Relaxed structures: Cd7S6Se

Biaxial strain was applied to Cd7S6Se in the (0001) plane. Positive strain is tensile. Indices refer to the conventional cell of the ordered crystal (R3m). On the cubic axes of the simpler crystal in which S and Se aren't told apart, (0001) is of the type {111}. The atoms and the rest of the lattice relaxed, so that the only stress is the imposed one.

Cd7S6Se (R3m), -0.5% biaxial strain in the (0001) plane, relaxed in PBE (VASP):
{"group": "R3m", "cell": {"a": 4.199, "c": 72.729}, "sites": [["Cd", "3a", 0, 0, 0.0012], ["Cd", "3a", 0, 0, 0.1424], ["Cd", "3a", 0, 0, 0.2876], ["Cd", "3a", 0, 0, 0.4287], ["Cd", "3a", 0, 0, 0.5698], ["Cd", "3a", 0, 0, 0.7149], ["Cd", "3a", 0, 0, 0.8561], ["S", "3a", 0, 0, 0.0365], ["S", "3a", 0, 0, 0.1777], ["S", "3a", 0, 0, 0.3228], ["S", "3a", 0, 0, 0.464], ["S", "3a", 0, 0, 0.7502], ["S", "3a", 0, 0, 0.8914], ["Se", "3a", 0, 0, 0.6066]]}

Cd7S6Se (R3m), -1% biaxial strain in the (0001) plane, relaxed in PBE (VASP):
{"group": "R3m", "cell": {"a": 4.178, "c": 73.032}, "sites": [["Cd", "3a", 0, 0, 0.0013], ["Cd", "3a", 0, 0, 0.1425], ["Cd", "3a", 0, 0, 0.2877], ["Cd", "3a", 0, 0, 0.4287], ["Cd", "3a", 0, 0, 0.57], ["Cd", "3a", 0, 0, 0.715], ["Cd", "3a", 0, 0, 0.8562], ["S", "3a", 0, 0, 0.0364], ["S", "3a", 0, 0, 0.1776], ["S", "3a", 0, 0, 0.3227], ["S", "3a", 0, 0, 0.4639], ["S", "3a", 0, 0, 0.7501], ["S", "3a", 0, 0, 0.8913], ["Se", "3a", 0, 0, 0.6066]]}

Cd7S6Se (R3m), -1.5% biaxial strain in the (0001) plane, relaxed in PBE (VASP):
{"group": "R3m", "cell": {"a": 4.157, "c": 73.34}, "sites": [["Cd", "3a", 0, 0, 0.0014], ["Cd", "3a", 0, 0, 0.1426], ["Cd", "3a", 0, 0, 0.2878], ["Cd", "3a", 0, 0, 0.4288], ["Cd", "3a", 0, 0, 0.57], ["Cd", "3a", 0, 0, 0.7151], ["Cd", "3a", 0, 0, 0.8563], ["S", "3a", 0, 0, 0.0363], ["S", "3a", 0, 0, 0.1775], ["S", "3a", 0, 0, 0.3226], ["S", "3a", 0, 0, 0.4638], ["S", "3a", 0, 0, 0.75], ["S", "3a", 0, 0, 0.8913], ["Se", "3a", 0, 0, 0.6065]]}

Cd7S6Se (R3m), -1.5% biaxial strain in the (0001) plane, other dimensions held, relaxed in PBE (VASP):
{"group": "R3m", "cell": {"a": 4.157, "c": 72.427}, "sites": [["Cd", "3a", 0, 0, 0.0013], ["Cd", "3a", 0, 0, 0.1424], ["Cd", "3a", 0, 0, 0.2877], ["Cd", "3a", 0, 0, 0.4287], ["Cd", "3a", 0, 0, 0.5699], ["Cd", "3a", 0, 0, 0.715], ["Cd", "3a", 0, 0, 0.8562], ["S", "3a", 0, 0, 0.0365], ["S", "3a", 0, 0, 0.1776], ["S", "3a", 0, 0, 0.3228], ["S", "3a", 0, 0, 0.4639], ["S", "3a", 0, 0, 0.7502], ["S", "3a", 0, 0, 0.8913], ["Se", "3a", 0, 0, 0.6065]]}
